Crystal record: PtTeCl2 (P-1)

The starting structure is a calculated one from the Alexandria database (agm002261999).

How was it computed?
Structure relaxed by r2SCAN+rVV10 in the program VASP. Also run on that structure: the hybrid HSE06 (VASP) and LDA+SOC (GPAW). Relaxed separately: rev-vdW-DF2 (VASP).

Computing times, on virtual CPUs of a shared Intel Xeon server
Method | k-points | One run
r2SCAN+rVV10 (VASP) | 6×4×4 | not given
rev-vdW-DF2 (VASP) | 6×4×4 | not given
LDA+SOC (GPAW) | 6×4×4 | 4.7 min on 2 CPUs
GLLB-SC (GPAW) | 6×4×4 | 2.2 min on 2 CPUs
SCAN+rVV10 (VASP) | 6×4×4 | not given
DD-RSH-CAM (VASP) | 4×2×2 | not given
HSE06 (VASP) | 4×2×2 | not given
One run is the wall time to compute the 8-atom cell from scratch, at fixed geometry with those k-points, plus any analysis of its bands, orbitals and charges, which differs between methods. One run of DD-RSH-CAM (VASP) leaves out the run for its permittivity.

Where are the atoms?
Triclinic, P-1 (No. 2), with a = 3.970 Å, b = 6.761 Å, c = 7.713 Å, α = 72.8°, β = 84.7°, γ = 83.3°
Cl 2i (0.165, 0.482, 0.189), 2i (0.676, 0.216, 0.563)
Te 2i (0.685, 0.007, 0.191)
Pt 2i (0.220, 0.248, 0.999)

What is known of its stability?
At 0 K, rev-vdW-DF2 finds no imaginary vibration at the zone centre.

What does the calculation predict?
Property | r2SCAN+rVV10 | HSE06 | rev-vdW-DF2 | LDA+SOC
Band gap (eV) | 1.29 | 1.85 | 1.00 | 1.00
Formation energy (eV/atom) | −0.633 | n/a | −0.567 | n/a
Volume per atom (Å³) | 24.51 | n/a | 24.02 | n/a
Bulk modulus (GPa) | 29 | n/a | 27 | n/a
Harmonic-mean electron mass (m_e) | 0.580 | n/a | 0.455 | n/a
Shear modulus (GPa) | 15 | n/a | 15 | n/a

In r2SCAN+rVV10 the valence edge is mainly Pt d and Cl p; the conduction edge is mainly Pt d, Cl p and Te p. Local-orbital vdW-DF2 in the program SIESTA disagrees on the volume per atom, giving 27.59 Å³.